Computed properties of Ca4HgSn2 (R-3m)

This crystal was modelled from Ca4ZnSn2 (R-3m) by replacing Zn by Hg.

r2SCAN: meta-GGA DFT (VASP), gave the structure
PBEsol: plane-wave DFT (GPAW), relaxed for itself
PET-OMat-S: machine-learned potential, relaxed for itself

Computing times, on virtual CPUs of a shared AMD EPYC server
Method | k-points | One run
r2SCAN (VASP) | 9×9×9 | not given
r2SCAN (GPAW) | 9×9×9 | 57 min on 8 CPUs
PBEsol (GPAW) | 9×9×9 | 10 min on 8 CPUs
MS1 (VASP) | 9×9×9 | not given
HSE06 (VASP) | 3×3×3 | not given
HSE12s (VASP) | 3×3×3 | not given
PET-OMat-S | n/a | under 1 s on 1 CPU
One run is the wall time to compute the 7-atom cell from scratch, at fixed geometry with those k-points, plus any analysis of its bands, orbitals and charges, which differs between methods. Semilocal runs correct the energies, forces and stresses of HSE06 (VASP) and HSE12s (VASP) for a coarse k-mesh, and a single run's time leaves them out.

Property | Method and value
Formation energy (eV/atom) | r2SCAN gives −0.739, PBEsol gives −0.676, PET-OMat-S gives −0.645
Volume per atom (Å³) | r2SCAN gives 31.43, PBEsol gives 30.35, PET-OMat-S gives 31.81
Bulk modulus (GPa) | PET-OMat-S gives 32

It has no band gap in r2SCAN. It has none in HSE12s either.

At 0 K, PET-OMat-S finds no imaginary vibration in a supercell of 28 atoms.

The crystal is trigonal (R-3m). Its primitive cell in POSCAR format:
Ca4HgSn2
1.0
2.69 4.6591 0
-2.69 4.6591 0
0 -3.1061 8.7768
Ca Hg Sn
4 1 2
Direct
0.1245 0.1245 0.3736
0.8755 0.8755 0.6264
0.3748 0.3748 0.1244
0.6252 0.6252 0.8756
0 0 0
0.2481 0.2481 0.7443
0.7519 0.7519 0.2557